Monoclinic Sb2Sc2Se3STe2 from first principles

This crystal was derived from SbGaSe2Te (Cm; itself made from Sb2Se2Te by substitution) by replacing Ga by Sc, then replacing 25% of the Se by S in an ordered pattern.

Method
Structure relaxed by r2SCAN+D3(BJ) in our DFT code. Relaxed separately: the hybrid HSE06+D3(BJ) (our DFT code).

Computing times, on virtual CPUs of a shared AMD EPYC server
Method | k-points | One run
r2SCAN+D3(BJ) (our DFT code) | 6×4×6 | 2.9 min on 1 CPU
PBE0 (VASP) | 4×2×4 | not given
HSE06+D3(BJ) (our DFT code) | 4×2×4 | 95 s on 2 CPUs
One run is the wall time to compute the 10-atom cell from scratch, at fixed geometry with those k-points, plus any analysis of its bands, orbitals and charges, which differs between methods. Semilocal runs correct the energies, forces and stresses of HSE06+D3(BJ) (our DFT code) for a coarse k-mesh, and a single run's time leaves them out.

Spin-orbit coupling is left out of the properties listed below, though the crystal holds Sb and Te. The formation energy's elemental references include the S8 molecule. HSE06+D3(BJ) (our DFT code): In tests on layered crystals, this functional made a layer's own lattice about 1% too small, and put the layers about 3% too close. The HSE06+D3(BJ) k-mesh is coarse, which can put its gap about 0.05 eV off.

Structure
data_Sb2Sc2Se3STe2
_symmetry_space_group_name_H-M 'Cm'
_symmetry_Int_Tables_number 8
_cell_length_a 19.485
_cell_length_b 3.935
_cell_length_c 7.199
_cell_angle_alpha 90
_cell_angle_beta 95.37
_cell_angle_gamma 90
loop_
_atom_site_label
_atom_site_fract_x
_atom_site_fract_y
_atom_site_fract_z
Sc1 0.9227 0 0.2903
Sc2 0.5826 0 0.2005
S1 0.0109 0 0.0496
Se1 0.3448 0 0.1111
Se2 0.4988 0 0.467
Se3 0.8435 0 0.6105
Sb1 0.4115 0 0.8061
Sb2 0.1076 0 0.7001
Te1 0.1795 0 0.3816
Te2 0.6852 0 0.9122

Stability
At 0 K, r2SCAN+D3(BJ) finds no imaginary vibration at the zone centre. Its r2SCAN+D3(BJ) energy of mixing from SbScSe2Te and SbScS2Te in the Cm structure is −11 meV/atom.

Properties
Band gap (eV): r2SCAN+D3(BJ) gives 0.91, HSE06+D3(BJ) gives 1.04
Formation energy (eV/atom): r2SCAN+D3(BJ) gives −1.065, HSE06+D3(BJ) gives −1.075
Volume per atom (Å³): r2SCAN+D3(BJ) gives 27.48, HSE06+D3(BJ) gives 25.72
Harmonic-mean electron mass (m_e): r2SCAN+D3(BJ) gives 0.624, HSE06+D3(BJ) gives 0.515

In r2SCAN+D3(BJ) the gap is indirect; the valence edge is mainly Se p and Te p; the conduction edge is mainly Sc d and Sb p. PBE0 typically makes a semiconductor's gap 0.5 eV too wide. The hybrid PBE0 in the program VASP disagrees on the band gap, giving 1.84 eV. rVV10 in our DFT code disagrees on the band gap, giving 0.64 eV.